Relaxed structures: In3AlSb4

One point defect at a time was put into In3AlSb4: In vacancy (site 2 of 2); Al-on-In antisite (site 2 of 2); Sb vacancy (next to 2 Al and 2 In). The perfect cell has 32 atoms. Its lattice was held, and the atoms relaxed.

In3AlSb4 (Amm2), relaxed in r2SCAN+D3(BJ)-ATM:
{"group": "Amm2", "cell": {"a": 4.55, "b": 9.097, "c": 12.847}, "sites": [["Al", "2a", 0, 0, 0.5004], ["In", "2a", 0, 0, 0.9992], ["In", "4e", 0.5, 0.2487, 0.7501], ["Sb", "2b", 0.5, 0, 0.125], ["Sb", "2b", 0.5, 0, 0.6166], ["Sb", "4d", 0, 0.2411, 0.3793]]}

A neutral In vacancy (site 2 of 2) in In3AlSb4 (Amm2), 32-atom cell, relaxed in r2SCAN:
31
Lattice="-9.1333 0 0 4.5667 -9.1331 0 0 0 12.9132" pbc="T T T"
In -4.534 -9.007 0.104
In -0.032 -9.007 0.104
Al -4.571 -4.586 0.053
Al 0.004 -4.586 0.053
Sb -4.575 -2.326 1.572
Sb 0.008 -2.326 1.572
Sb -4.329 -6.682 1.749
Sb -0.238 -6.682 1.749
In 2.283 -6.847 3.123
In -2.283 -2.401 3.257
In -6.85 -2.155 3.273
Sb -2.283 -5.029 4.512
Sb -6.85 -4.555 4.84
Sb -2.283 -8.905 4.908
Sb -2.283 -0.027 4.93
In -4.449 -4.633 6.347
In -0.118 -4.633 6.347
Al -9.101 -0.005 6.418
Al -4.599 -0.005 6.418
Sb -4.572 -6.939 8.018
Sb 0.005 -6.939 8.018
Sb -4.533 -2.251 7.963
Sb -0.034 -2.251 7.963
In -6.85 -2.351 9.629
In -2.283 -6.834 9.704
In 2.283 -6.816 9.697
In -2.283 -2.258 9.714
Sb -6.85 -0.035 11.292
Sb 2.283 -9.083 11.368
Sb 2.283 -4.566 11.434
Sb -2.283 -4.546 11.429

A neutral In vacancy (site 2 of 2) in In3AlSb4 (Amm2), 32-atom cell, relaxed in PBEsol:
31
Lattice="-9.0939 -0.0001 0 4.5468 -9.0892 0 0 0 12.836" pbc="T T T"
In -4.506 -8.942 0.126
In -0.041 -8.942 0.126
Al -4.542 -4.572 0.076
Al -0.005 -4.572 0.076
Sb -4.552 -2.309 1.576
Sb 0.005 -2.309 1.576
Sb -4.255 -6.641 1.811
Sb -0.292 -6.641 1.811
In 2.273 -6.815 3.095
In -2.274 -2.411 3.262
In -6.82 -2.134 3.268
Sb -2.273 -5.131 4.36
Sb -2.274 -8.787 4.819
Sb -6.82 -4.536 4.813
Sb -2.274 -0.029 4.899
In -4.385 -4.618 6.273
In -0.162 -4.617 6.273
Al -9.044 -0.002 6.361
Al -4.596 -0.002 6.361
Sb -4.511 -2.251 7.899
Sb -0.036 -2.25 7.899
Sb -4.547 -6.902 7.962
Sb 0 -6.902 7.962
In 2.273 -6.772 9.634
In -6.82 -2.357 9.565
In -2.274 -6.799 9.652
In -2.274 -2.228 9.657
Sb -6.821 -0.044 11.23
Sb 2.273 -9.02 11.321
Sb 2.273 -4.55 11.389
Sb -2.274 -4.515 11.365

A neutral In vacancy (site 2 of 2) in In3AlSb4 (Amm2), 32-atom cell, relaxed in r2SCAN+D3(BJ)-ATM:
31
Lattice="-9.1002 0 0 4.5501 -9.0968 0 0 0 12.8471" pbc="T T T"
In -4.512 -8.964 0.112
In -0.038 -8.964 0.112
Al -4.552 -4.568 0.059
Al 0.002 -4.568 0.059
Sb -4.559 -2.314 1.568
Sb 0.008 -2.314 1.568
Sb -4.297 -6.649 1.763
Sb -0.253 -6.649 1.763
In 2.275 -6.822 3.104
In -2.275 -2.399 3.245
In -6.825 -2.137 3.264
Sb -2.275 -5.05 4.449
Sb -6.825 -4.536 4.814
Sb -2.275 -8.84 4.866
Sb -2.275 -0.029 4.904
In -4.421 -4.622 6.304
In -0.129 -4.622 6.304
Al -9.062 -0.005 6.378
Al -4.588 -0.005 6.378
Sb -4.514 -2.246 7.914
Sb -0.037 -2.246 7.914
Sb -4.555 -6.914 7.975
Sb 0.004 -6.914 7.975
In 2.275 -6.785 9.647
In -6.825 -2.351 9.574
In -2.275 -6.805 9.657
In -2.275 -2.243 9.666
Sb -6.825 -0.039 11.233
Sb 2.275 -9.04 11.32
Sb -2.275 -4.524 11.373
Sb 2.275 -4.549 11.385

A neutral Al-on-In antisite (site 2 of 2) in In3AlSb4 (Amm2), 32-atom cell, relaxed in r2SCAN:
32
Lattice="-9.1333 0 0 4.5667 -9.1331 0 0 0 12.9132" pbc="T T T"
In -4.547 -9.116 0.033
In -0.02 -9.116 0.033
Al -4.549 -4.585 0.022
Al -0.018 -4.585 0.022
Sb -4.479 -6.773 1.638
Sb -0.088 -6.773 1.638
Sb -4.567 -2.364 1.56
Sb 0.001 -2.364 1.56
Al -2.283 -6.852 3.226
In 2.283 -6.856 3.227
In -2.283 -2.302 3.228
In -6.85 -2.245 3.228
Sb -2.283 -4.667 4.765
Sb -6.85 -4.548 4.842
Sb -2.283 -9.031 4.873
Sb -2.283 -0.014 4.945
Al -4.552 -9.119 6.429
Al -0.015 -9.119 6.429
In -4.545 -4.579 6.441
In -0.021 -4.579 6.441
Sb -4.569 -6.929 8.014
Sb 0.003 -6.929 8.014
Sb -4.566 -2.204 7.993
Sb -0.001 -2.204 7.993
In -2.283 -6.841 9.681
In 2.283 -6.841 9.689
In -6.85 -2.324 9.679
In -2.283 -2.264 9.685
Sb 2.283 -9.114 11.335
Sb -6.85 -0.012 11.287
Sb -2.283 -4.56 11.399
Sb 2.283 -4.588 11.439

A neutral Al-on-In antisite (site 2 of 2) in In3AlSb4 (Amm2), 32-atom cell, relaxed in PBEsol:
32
Lattice="-9.0939 -0.0001 0 4.5468 -9.0892 0 0 0 12.836" pbc="T T T"
In -4.527 -9.072 0.033
In -0.021 -9.072 0.033
Al -4.53 -4.563 0.018
Al -0.017 -4.563 0.018
Sb -4.463 -6.74 1.628
Sb -0.084 -6.74 1.628
Sb -4.548 -2.351 1.552
Sb 0.001 -2.351 1.552
Al -2.273 -6.822 3.205
In 2.273 -6.824 3.208
In -2.273 -2.289 3.209
In -6.82 -2.234 3.209
Sb -2.273 -4.643 4.738
Sb -2.274 -8.99 4.844
Sb -6.82 -4.527 4.814
Sb -2.274 -0.014 4.914
Al -4.532 -9.077 6.389
Al -0.015 -9.077 6.389
In -4.525 -4.557 6.404
In -0.022 -4.557 6.404
Sb -4.545 -2.195 7.948
Sb -0.001 -2.195 7.948
Sb -4.55 -6.895 7.968
Sb 0.003 -6.895 7.968
In -2.274 -6.807 9.622
In 2.273 -6.807 9.631
In -6.82 -2.314 9.621
In -2.273 -2.253 9.628
Sb -6.821 -0.012 11.219
Sb 2.273 -9.07 11.268
Sb -2.274 -4.537 11.328
Sb 2.273 -4.565 11.368

A neutral Al-on-In antisite (site 2 of 2) in In3AlSb4 (Amm2), 32-atom cell, relaxed in r2SCAN+D3(BJ)-ATM:
32
Lattice="-9.1002 0 0 4.5501 -9.0968 0 0 0 12.8471" pbc="T T T"
In -4.53 -9.08 0.034
In -0.02 -9.08 0.034
Al -4.532 -4.567 0.02
Al -0.018 -4.567 0.02
Sb -4.462 -6.745 1.63
Sb -0.088 -6.745 1.63
Sb -4.55 -2.355 1.552
Sb 0 -2.355 1.552
Al -2.275 -6.827 3.209
In 2.275 -6.831 3.209
In -2.275 -2.291 3.214
In -6.825 -2.234 3.21
Sb -2.275 -4.65 4.741
Sb -2.275 -8.995 4.848
Sb -6.825 -4.53 4.815
Sb -2.275 -0.013 4.921
Al -4.535 -9.082 6.395
Al -0.015 -9.082 6.395
In -4.529 -4.56 6.409
In -0.021 -4.56 6.409
Sb -4.553 -6.902 7.973
Sb 0.003 -6.902 7.973
Sb -4.55 -2.195 7.952
Sb 0 -2.195 7.952
In -2.275 -6.813 9.631
In 2.275 -6.812 9.639
In -6.825 -2.318 9.63
In -2.275 -2.256 9.635
Sb -6.825 -0.013 11.229
Sb 2.275 -9.078 11.277
Sb -2.275 -4.542 11.341
Sb 2.275 -4.57 11.383

A neutral Sb vacancy (next to 2 Al and 2 In) in In3AlSb4 (Amm2), 32-atom cell, spin-polarized, relaxed in r2SCAN:
{"group": "Cmm2", "cell": {"a": 9.133, "b": 18.266, "c": 12.913}, "sites": [["Al", "4c", 0.25, 0.25, 0.0041], ["Al", "4d", 0.1565, 0, 0.5394], ["In", "4c", 0.25, 0.25, 0.4869], ["In", "4d", 0.238, 0, 0.9964], ["In", "4e", 0, 0.1327, 0.7518], ["In", "4e", 0, 0.1367, 0.2454], ["In", "4e", 0, 0.3762, 0.7505], ["In", "4e", 0, 0.4136, 0.2476], ["Sb", "2a", 0, 0, 0.3648], ["Sb", "2a", 0, 0, 0.8621], ["Sb", "2b", 0, 0.5, 0.8784], ["Sb", "4e", 0, 0.253, 0.8886], ["Sb", "4e", 0, 0.2706, 0.3626], ["Sb", "8f", 0.247, 0.3727, 0.1208], ["Sb", "8f", 0.2474, 0.1259, 0.6204]]}

A neutral Sb vacancy (next to 2 Al and 2 In) in In3AlSb4 (Amm2), 32-atom cell, spin-polarized, relaxed in PBEsol:
{"group": "Cmm2", "cell": {"a": 9.094, "b": 18.178, "c": 12.836}, "sites": [["Al", "4c", 0.25, 0.25, 0.0045], ["Al", "4d", 0.1602, 0, 0.5383], ["In", "4c", 0.25, 0.25, 0.4852], ["In", "4d", 0.2374, 0, 0.997], ["In", "4e", 0, 0.1325, 0.751], ["In", "4e", 0, 0.137, 0.2448], ["In", "4e", 0, 0.3762, 0.7511], ["In", "4e", 0, 0.4149, 0.2501], ["Sb", "2a", 0, 0, 0.3645], ["Sb", "2a", 0, 0, 0.8615], ["Sb", "2b", 0, 0.5, 0.8794], ["Sb", "4e", 0, 0.2529, 0.8887], ["Sb", "4e", 0, 0.2713, 0.361], ["Sb", "8f", 0.245, 0.3728, 0.1219], ["Sb", "8f", 0.2483, 0.1263, 0.62]]}

A neutral Sb vacancy (next to 2 Al and 2 In) in In3AlSb4 (Amm2), 32-atom cell, spin-polarized, relaxed in r2SCAN+D3(BJ)-ATM:
{"group": "Cmm2", "cell": {"a": 9.1, "b": 18.194, "c": 12.847}, "sites": [["Al", "4c", 0.25, 0.25, 0.0045], ["Al", "4d", 0.1569, 0, 0.5385], ["In", "4c", 0.25, 0.25, 0.4867], ["In", "4d", 0.2378, 0, 0.9966], ["In", "4e", 0, 0.1328, 0.7514], ["In", "4e", 0, 0.1369, 0.2447], ["In", "4e", 0, 0.3761, 0.7506], ["In", "4e", 0, 0.4143, 0.2496], ["Sb", "2a", 0, 0, 0.3637], ["Sb", "2a", 0, 0, 0.8618], ["Sb", "2b", 0, 0.5, 0.8785], ["Sb", "4e", 0, 0.2528, 0.8889], ["Sb", "4e", 0, 0.2708, 0.3624], ["Sb", "8f", 0.246, 0.3727, 0.1213], ["Sb", "8f", 0.2479, 0.1258, 0.62]]}
